Triclinic SnGe3STe2Se from first principles

SnGe3STe2Se was built from SnGe3STe3 (Pm; itself made from GeTe by substitution) by replacing 33.3% of the Te by Se in an ordered pattern.

How was it computed?
We optimised the atoms and lattice with plane-wave PBEsol in GPAW. We then ran the hybrid HSEsol (VASP) on the result. For comparison we relaxed it with the machine-learned potential SevenNet-l3i5.

Computing times, on virtual CPUs of a shared Intel Xeon server
Method | k-points | One run
PBEsol (GPAW) | 6×3×4 | 2 min on 2 CPUs
r2SCAN (VASP) | 6×3×4 | not given
HSE06 (PySCF) | 3×2×3 | not given
HSEsol (VASP) | 3×2×3 | not given
SevenNet-l3i5 | n/a | under 1 s on 1 CPU
One run is the wall time to compute the 8-atom cell from scratch, at fixed geometry with those k-points, plus any analysis of its bands, orbitals and charges, which differs between methods.

Spin-orbit coupling is left out of the properties listed below, though the crystal holds Te. The formation energy's elemental references include the S8 molecule. HSEsol is HSE06's screened hybrid on PBEsol in place of PBE.

Where are the atoms?
data_SnGe3STe2Se
_symmetry_space_group_name_H-M 'P1'
_symmetry_Int_Tables_number 1
_cell_length_a 4.174
_cell_length_b 5.841
_cell_length_c 8.095
_cell_angle_alpha 90.73
_cell_angle_beta 90.07
_cell_angle_gamma 91.27
loop_
_atom_site_label
_atom_site_fract_x
_atom_site_fract_y
_atom_site_fract_z
S1 0.5753 0.9868 0.9987
Ge1 0.9841 0.0109 0.2349
Ge2 0.5089 0.4898 0.49
Ge3 0.9709 0.9941 0.7663
Sn1 0.5183 0.5144 0.0142
Se1 0.0368 0.4644 0.2612
Te1 0.5391 0.9762 0.4967
Te2 0.0345 0.4794 0.738

What is known of its stability?
The polar vibrations of monochalcogenides of Ge, Sn or Pb are sensitive to the pseudopotential, the basis and, with a narrow gap or none, the k-mesh. Under one functional, two programs can differ on them by tens of cm⁻¹, and even on whether the cell is stable, so a difference between methods needn't come from the functional. At 0 K, PBEsol finds no imaginary vibration at the zone centre.

What does the calculation predict?
Property | PBEsol | HSEsol | SevenNet-l3i5
Band gap (eV) | 0.07 | 0.28 | n/a
Formation energy (eV/atom) | −0.208 | n/a | −0.200
Volume per atom (Å³) | 24.67 | n/a | 27.11
Bulk modulus (GPa) | 45 | n/a | 29
Shear modulus (GPa) | 27 | n/a | 12